PtNi3Ga4 (Cmmm)

PtNi3Ga4 was modelled from PtNi3Al4 (Cmmm; itself made from NiAl by substitution) by replacing Al by Ga.

The geometry is from PBEsol (VASP, 500 eV cutoff) under symmetry constraints. Values from the machine-learned potential SevenNet-0 follow a separate relaxation.

Computing times, on virtual CPUs of a shared server
Method | k-points | One run
PBEsol (VASP) | 7×7×12 | 2.3 min on 2 CPUs
LAK (VASP) | 7×7×12 | 3.6 min on 8 CPUs
SevenNet-0 | n/a | under 1 s on 1 CPU
One run is the wall time to compute the 8-atom cell from scratch, at fixed geometry with those k-points, plus any analysis of its bands, orbitals and charges, which differs between methods.

The density of states is a broadened average over interpolated bands, and can be 20% or more from the value at the Fermi level itself. The properties listed below are for a state with no moment on Ni.

The crystal is orthorhombic (Cmmm). Its primitive cell in JSON:
{"lattice_angstrom": [[2.9305, -5.873, 0.0], [2.9305, 5.873, 0.0], [0.0, 0.0, 2.9252]], "species": ["Ga", "Ga", "Ga", "Ga", "Ni", "Ni", "Ni", "Pt"], "fractional": [[0.8617, 0.5993, 0.5], [0.4007, 0.1383, 0.5], [0.5993, 0.8617, 0.5], [0.1383, 0.4007, 0.5], [0.7617, 0.2383, 0.0], [0.2383, 0.7617, 0.0], [0.5, 0.5, 0.0], [0.0, 0.0, 0.0]]}

At 0 K, local-orbital PBEsol in the program SIESTA finds no imaginary vibration at the zone centre, though SevenNet-0 finds almost no stiffness against one strain.

Property | Method and value
Formation energy (eV/atom) | PBEsol gives −0.432, SevenNet-0 gives −0.412
Volume per atom (Å³) | PBEsol gives 12.59, SevenNet-0 gives 13.24
Density of states at E_F (states/eV per atom) | PBEsol gives 0.44
Highest phonon at Γ (cm⁻¹) | SevenNet-0 gives 231

It has no band gap in PBEsol.